Relaxed structures: Pb4SnSeTe4

One point defect at a time was put into Pb4SnSeTe4: Te vacancy (site 1 of 4); Pb vacancy (site 4 of 4). The perfect cell has 30 atoms. Its lattice was held, and the atoms relaxed.

Pb4SnSeTe4 (I4mm), relaxed in r2SCAN:
{"group": "I4mm", "cell": {"a": 4.557, "c": 32.422}, "sites": [["Pb", "2a", 0, 0, 0.0003], ["Pb", "2a", 0, 0, 0.1977], ["Pb", "2a", 0, 0, 0.4], ["Pb", "2a", 0, 0, 0.7971], ["Se", "2a", 0, 0, 0.5052], ["Sn", "2a", 0, 0, 0.5923], ["Te", "2a", 0, 0, 0.1004], ["Te", "2a", 0, 0, 0.3034], ["Te", "2a", 0, 0, 0.7006], ["Te", "2a", 0, 0, 0.9031]]}

Pb4SnSeTe4 (I4mm), relaxed in PBEsol:
{"group": "I4mm", "cell": {"a": 4.491, "c": 31.724}, "sites": [["Pb", "2a", 0, 0, 0.0005], ["Pb", "2a", 0, 0, 0.2012], ["Pb", "2a", 0, 0, 0.4052], ["Pb", "2a", 0, 0, 0.7981], ["Se", "2a", 0, 0, 0.502], ["Sn", "2a", 0, 0, 0.5956], ["Te", "2a", 0, 0, 0.0996], ["Te", "2a", 0, 0, 0.3023], ["Te", "2a", 0, 0, 0.6962], ["Te", "2a", 0, 0, 0.8993]]}

A neutral Te vacancy (site 1 of 4) in Pb4SnSeTe4 (I4mm), 30-atom cell, relaxed in r2SCAN:
29
Lattice="4.5566 4.5566 0 9.1133 -4.5566 0 -2.2783 -2.2783 -16.211" pbc="T T T"
Pb 6.823 -6.823 -16.207
Pb 6.847 -2.291 -16.207
Se 4.543 -4.543 -16.058
Se 0.014 -0.014 -16.058
Se 4.557 0 -16.07
Sn 4.557 0 -13.264
Sn 4.56 -4.56 -13.228
Sn 9.11 -4.553 -13.228
Te 2.278 -2.278 -13.087
Te 6.833 -2.276 -12.937
Te 2.281 2.276 -12.937
Pb 2.278 -2.278 -9.869
Pb 6.841 -2.284 -9.782
Pb 11.385 -2.272 -9.782
Te 0.007 -0.007 -9.704
Te 9.106 0.007 -9.704
Te 4.557 0 -9.63
Pb 0.006 -0.006 -6.554
Pb 9.107 0.006 -6.554
Pb 4.557 0 -6.524
Te 2.278 -2.278 -6.318
Te 6.83 -2.273 -6.332
Te 2.283 2.273 -6.332
Pb 6.729 -2.172 -3.188
Pb 2.385 2.172 -3.188
Pb 6.835 2.278 -3.158
Te 9.033 -4.477 -3.144
Te 9.193 -0.08 -3.144
Pb 4.557 0 -0.144

A neutral Te vacancy (site 1 of 4) in Pb4SnSeTe4 (I4mm), 30-atom cell, relaxed in PBEsol:
29
Lattice="4.4912 4.4912 0 8.9824 -4.4912 0 -2.2456 -2.2456 -15.862" pbc="T T T"
Pb 6.727 -6.727 -15.85
Se 4.477 -4.477 -15.793
Pb 6.746 -2.255 -15.85
Se 0.014 -0.014 -15.793
Se 4.491 0 -15.798
Sn 4.491 0 -12.889
Sn 4.494 -4.494 -12.839
Sn 8.979 -4.488 -12.839
Te 2.246 -2.246 -12.798
Te 6.732 -2.241 -12.665
Te 2.25 2.241 -12.665
Pb 2.246 -2.246 -9.557
Te 0.005 -0.005 -9.62
Te 4.491 0 -9.569
Te 8.977 0.005 -9.62
Pb 6.744 -2.253 -9.477
Pb 11.221 -2.238 -9.477
Pb 8.981 -4.49 -6.388
Pb 4.491 0 -6.433
Pb 8.983 -0.001 -6.388
Te 2.246 -2.246 -6.25
Te 6.727 -2.236 -6.229
Te 2.255 2.236 -6.229
Te 8.893 -4.402 -3.157
Te 9.071 -0.089 -3.157
Pb 6.574 -2.083 -2.989
Pb 2.408 2.083 -2.989
Pb 6.737 2.246 -3.006
Pb 4.491 0 -0.157

A neutral Pb vacancy (site 4 of 4) in Pb4SnSeTe4 (I4mm), 30-atom cell, relaxed in r2SCAN:
29
Lattice="4.5566 4.5566 0 9.1133 -4.5566 0 -2.2783 -2.2783 -16.211" pbc="T T T"
Se 4.397 -4.397 -16.05
Se 4.716 -0.16 -16.05
Se 0 0 -16.045
Sn 0 0 -13.471
Sn 4.56 -4.56 -13.406
Sn 4.553 0.004 -13.406
Te 2.278 2.278 -13.073
Te 2.261 -2.261 -12.933
Te 6.852 -2.296 -12.933
Pb 2.278 2.278 -9.908
Pb 6.867 -2.31 -9.68
Pb 2.247 -2.247 -9.68
Te 0 0 -9.663
Te 4.562 -0.006 -9.705
Te 9.108 0.006 -9.705
Pb 4.535 0.022 -6.549
Pb 9.135 -0.022 -6.549
Te 2.289 -2.289 -6.344
Te 6.825 -2.268 -6.344
Pb 0 0 -6.34
Te 2.278 2.278 -6.336
Pb 6.883 -2.327 -3.178
Te 4.566 -0.009 -3.167
Te 9.104 0.009 -3.167
Pb 2.278 2.278 -3.174
Pb 6.787 2.327 -3.178
Te 0 0 -3.111
Pb 9.176 -0.062 -0.015
Pb 4.494 0.062 -0.015

A neutral Pb vacancy (site 4 of 4) in Pb4SnSeTe4 (I4mm), 30-atom cell, relaxed in PBEsol:
29
Lattice="4.4912 4.4912 0 8.9824 -4.4912 0 -2.2456 -2.2456 -15.862" pbc="T T T"
Pb 6.795 -2.304 -15.86
Pb 2.187 -2.187 -15.86
Se 4.341 -4.341 -15.734
Se 4.641 -0.15 -15.734
Se 0 0 -15.726
Sn 0 0 -13.052
Sn 4.513 -4.513 -12.988
Sn 4.47 0.022 -12.988
Te 2.246 2.246 -12.789
Te 6.745 -2.254 -12.668
Te 2.237 -2.237 -12.668
Te 0 0 -9.691
Te 4.504 -0.013 -9.678
Te 8.97 0.013 -9.678
Pb 2.246 2.246 -9.605
Pb 6.762 -2.271 -9.397
Pb 2.22 -2.22 -9.397
Pb 4.468 0.024 -6.446
Pb 9.006 -0.024 -6.446
Pb 0 0 -6.327
Te 2.259 -2.259 -6.199
Te 6.723 -2.232 -6.199
Te 2.246 2.246 -6.226
Te 0 0 -3.207
Te 4.502 -0.01 -3.217
Te 8.972 0.01 -3.217
Pb 6.776 -2.284 -2.893
Pb 2.246 2.246 -2.88
Pb 6.698 2.284 -2.893
